Relaxed structures: Nb2C

In Nb2C, every C atom was replaced by B or Si. Each began in the structure of Nb2C, and the atoms and the lattice relaxed within its symmetry.

Nb2C (P-3m1), relaxed in PBE (VASP):
{"group": "P-3m1", "cell": {"a": 3.149, "c": 4.998}, "sites": [["C", "1a", 0, 0, 0], ["Nb", "2d", "1/3", "2/3", 0.2505]]}

Nb2C (P-3m1), relaxed in BLYP (SIESTA):
{"group": "P-3m1", "cell": {"a": 3.181, "c": 5.031}, "sites": [["C", "1a", 0, 0, 0], ["Nb", "2d", "1/3", "2/3", 0.251]]}

Nb2B (P-3m1), relaxed in PBE (VASP):
{"group": "P-3m1", "cell": {"a": 3.197, "c": 5.044}, "sites": [["B", "1a", 0, 0, 0], ["Nb", "2d", "1/3", "2/3", 0.2611]]}

Nb2B (P-3m1), relaxed in r2SCAN (our DFT code):
{"group": "P-3m1", "cell": {"a": 3.184, "c": 5.029}, "sites": [["B", "1a", 0, 0, 0], ["Nb", "2d", "1/3", "2/3", 0.2611]]}

Nb2B (P-3m1), relaxed in BLYP (SIESTA):
{"group": "P-3m1", "cell": {"a": 3.235, "c": 5.065}, "sites": [["B", "1a", 0, 0, 0], ["Nb", "2d", "1/3", "2/3", 0.2629]]}

Nb2Si (P-3m1), relaxed in PBE (VASP):
{"group": "P-3m1", "cell": {"a": 3.395, "c": 5.377}, "sites": [["Nb", "2d", "1/3", "2/3", 0.3043], ["Si", "1a", 0, 0, 0]]}

Nb2Si (P-3m1), relaxed in r2SCAN (our DFT code):
{"group": "P-3m1", "cell": {"a": 3.399, "c": 5.313}, "sites": [["Nb", "2d", "1/3", "2/3", 0.3012], ["Si", "1a", 0, 0, 0]]}

Nb2Si (P-3m1), relaxed in BLYP (SIESTA):
{"group": "P-3m1", "cell": {"a": 3.457, "c": 5.4}, "sites": [["Nb", "2d", "1/3", "2/3", 0.3063], ["Si", "1a", 0, 0, 0]]}

Nb2B (P-3m1), held on the lattice of Nb2C, relaxed in PBE (VASP):
{"group": "P-3m1", "cell": {"a": 3.149, "c": 4.998}, "sites": [["B", "1a", 0, 0, 0], ["Nb", "2d", "1/3", "2/3", 0.2636]]}

Nb2B (P-3m1), held on the lattice of Nb2C, relaxed in r2SCAN (our DFT code):
{"group": "P-3m1", "cell": {"a": 3.133, "c": 4.983}, "sites": [["B", "1a", 0, 0, 0], ["Nb", "2d", "1/3", "2/3", 0.2637]]}

Nb2B (P-3m1), held on the lattice of Nb2C, relaxed in BLYP (SIESTA):
{"group": "P-3m1", "cell": {"a": 3.181, "c": 5.031}, "sites": [["B", "1a", 0, 0, 0], ["Nb", "2d", "1/3", "2/3", 0.265]]}
